Relaxed structures: VPt3Se8

Sheets with different numbers of (0001) layers were taken from layered VPt3Se8, stacked as in the bulk. Each sheet stands free in vacuum, and its atoms and in-plane lattice relaxed.

A sheet of VPt3Se8 (P-3m1), 1 layer, spin-polarized, unstable to distortion according to a learned potential, relaxed in PBE+D3(BJ) (VASP):
12
Lattice="7.2671 0 0 -3.6335 6.2935 0 0 0 15.6895" pbc="T T F"
Se 0 2.095 6.436
Se -1.819 5.246 6.436
Se 1.819 5.246 6.436
Se 3.634 2.098 6.486
V 0 0 7.845
Pt 3.634 0 7.845
Pt -1.817 3.147 7.845
Pt 1.817 3.147 7.845
Se 0 4.196 9.203
Se 1.814 1.047 9.254
Se 5.453 1.047 9.254
Se 3.634 4.199 9.254

A sheet of VPt3Se8 (P-3m1), 2 layers, spin-polarized, relaxed in PBE+D3(BJ) (VASP):
24
Lattice="7.3562 0 0 -3.6781 6.3707 0 0 0 20.7234" pbc="T T F"
Se 0 2.146 6.458
Se 3.678 2.124 6.511
Se -1.82 5.298 6.458
Se 1.82 5.298 6.458
V 0 0 7.731
Pt 3.678 0.004 7.864
Pt 1.842 3.184 7.864
Pt 5.514 3.184 7.864
Se 1.814 1.047 9.202
Se 5.542 1.047 9.202
Se 0 4.247 9.159
Se 3.678 4.276 9.202
Se 0 2.095 11.522
Se -1.864 5.323 11.522
Se 1.864 5.323 11.522
Se 3.678 2.124 11.564
Pt -1.836 3.187 12.86
Pt 1.836 3.187 12.86
Pt 0 6.367 12.86
V 0 0 12.993
Se 0 4.247 14.212
Se 1.858 1.073 14.266
Se 5.498 1.073 14.266
Se 3.678 4.225 14.266
